Relaxed structures: Zn4GeSiO8

In Zn4GeSiO8, every Zn atom was replaced by Mg, Cu or Cd. Each began in the structure of Zn4GeSiO8, and the atoms and the lattice relaxed within its symmetry.

Cd4GeSiO8 (P3m1), held on the lattice of Zn4GeSiO8, relaxed in PBEsol (VASP):
{"group": "P3m1", "cell": {"a": 5.984, "c": 4.937}, "sites": [["Cd", "1b", "1/3", "2/3", 0.0112], ["Cd", "3d", 0.3275, 0.1637, 0.5025], ["Ge", "1c", "2/3", "1/3", 0.9322], ["O", "1a", 0, 0, 0.7562], ["O", "1c", "2/3", "1/3", 0.2694], ["O", "3d", 0.1453, 0.2906, 0.1981], ["O", "3d", 0.5125, 0.0251, 0.7856], ["Si", "1a", 0, 0, 0.0726]]}
